Relaxed structures: Mn3Fe3Ni4

A uniaxial stress strained Mn3Fe3Ni4 along [110]. Positive strain is tensile. Indices refer to the conventional cell of the ordered crystal (P4/mmm). The atoms and the rest of the lattice relaxed, so that the only stress is the imposed one.

Mn3Fe3Ni4 (P4/mmm), +1.2% uniaxial strain along [110], spin-polarized, relaxed in PBEsol (VASP) (doubtful):
{"group": "Cmmm", "cell": {"a": 3.429, "b": 3.491, "c": 17.663}, "sites": [["Fe", "2b", 0, 0.5, 0], ["Fe", "4k", 0, 0, 0.2986], ["Mn", "2d", 0, 0, 0.5], ["Mn", "4k", 0, 0, 0.0968], ["Ni", "4l", 0, 0.5, 0.1972], ["Ni", "4l", 0, 0.5, 0.4002]]}

Mn3Fe3Ni4 (P4/mmm), +2.4% uniaxial strain along [110], spin-polarized, relaxed in PBEsol (VASP) (doubtful):
{"group": "Cmmm", "cell": {"a": 3.409, "b": 3.532, "c": 17.629}, "sites": [["Fe", "2b", 0, 0.5, 0], ["Fe", "4k", 0, 0, 0.2986], ["Mn", "2d", 0, 0, 0.5], ["Mn", "4k", 0, 0, 0.0968], ["Ni", "4l", 0, 0.5, 0.1973], ["Ni", "4l", 0, 0.5, 0.4002]]}

Mn3Fe3Ni4 (P4/mmm), +3.6% uniaxial strain along [110], spin-polarized, relaxed in PBEsol (VASP) (doubtful):
{"group": "Cmmm", "cell": {"a": 3.39, "b": 3.573, "c": 17.595}, "sites": [["Fe", "2b", 0, 0.5, 0], ["Fe", "4k", 0, 0, 0.2986], ["Mn", "2d", 0, 0, 0.5], ["Mn", "4k", 0, 0, 0.0968], ["Ni", "4l", 0, 0.5, 0.1973], ["Ni", "4l", 0, 0.5, 0.4001]]}

Mn3Fe3Ni4 (P4/mmm), +3.6% uniaxial strain along [110], other dimensions held, spin-polarized, relaxed in PBEsol (VASP) (doubtful):
{"group": "Cmmm", "cell": {"a": 3.449, "b": 3.573, "c": 17.708}, "sites": [["Fe", "2b", 0, 0.5, 0], ["Fe", "4k", 0, 0, 0.2987], ["Mn", "2d", 0, 0, 0.5], ["Mn", "4k", 0, 0, 0.0969], ["Ni", "4l", 0, 0.5, 0.1973], ["Ni", "4l", 0, 0.5, 0.4001]]}
